Relaxed structures: SnGe2SeTe2

Films of SnGe2SeTe2 with (010) faces were cut to different thicknesses. Each has the bulk's composition, and bare surfaces. Indices refer to the conventional cell of the ordered crystal (Cm). The in-plane lattice was held at the bulk's, and all atoms relaxed.

The (010) surface of SnGe2SeTe2 (Cm), 4.2 Å film, relaxed in PBE (GPAW):
12
Lattice="13.0558 0.0005 0 -0.262 6.0912 0 0 0 15.1159" pbc="T T F"
Te 1.909 5.945 6.455
Te 6.47 5.938 6.458
Sn 10.834 3.101 6.693
Se 10.719 5.986 6.722
Ge 2.211 3.021 6.819
Ge 6.41 3.036 6.815
Ge -0.249 6.082 8.301
Ge 8.608 6.067 8.297
Sn 4.437 0.055 8.423
Se 4.322 2.94 8.394
Te 0.073 2.892 8.658
Te 8.568 2.9 8.661

The (010) surface of SnGe2SeTe2 (Cm), 6.3 Å film, relaxed in PBE (GPAW):
18
Lattice="13.0558 0.0005 0 -0.262 6.0912 0 0 0 17.2317" pbc="T T F"
Sn 10.802 3.306 6.437
Te 1.95 5.835 6.499
Te 6.549 5.752 6.48
Se 10.758 5.88 6.737
Ge 6.357 3.221 6.795
Ge 2.157 3.284 6.764
Te 8.655 2.813 8.616
Te -0.076 2.862 8.616
Se 4.234 3.109 8.616
Ge 8.739 5.794 8.616
Ge 12.741 5.88 8.616
Sn 4.221 6.071 8.616
Ge 6.357 3.221 10.437
Ge 2.157 3.284 10.468
Se 10.758 5.88 10.494
Te 1.95 5.835 10.733
Sn 10.802 3.306 10.795
Te 6.549 5.752 10.752

The (010) surface of SnGe2SeTe2 (Cm), 8.5 Å film, relaxed in PBE (GPAW):
24
Lattice="13.0558 0.0005 0 -0.262 6.0912 0 0 0 19.3476" pbc="T T F"
Te 1.864 5.892 6.339
Te 6.534 5.88 6.349
Sn 10.834 3.195 6.523
Se 10.734 5.959 6.617
Ge 2.242 3.094 6.729
Ge 6.354 3.104 6.737
Ge 8.613 6.044 8.23
Ge -0.243 6.054 8.227
Sn 4.428 0.033 8.306
Se 4.303 2.971 8.393
Te 0.066 2.866 8.52
Te 8.585 2.872 8.519
Te 1.926 5.918 10.829
Te 6.463 5.912 10.828
Sn 10.825 3.079 11.041
Se 10.7 6.017 10.955
Ge 2.217 2.998 11.118
Ge 6.416 3.009 11.12
Ge 8.9 0.048 12.618
Ge 13.013 0.059 12.61
Se 4.337 2.913 12.73
Sn 4.437 0.149 12.825
Te 0.137 2.834 12.999
Te 8.522 2.847 13.009
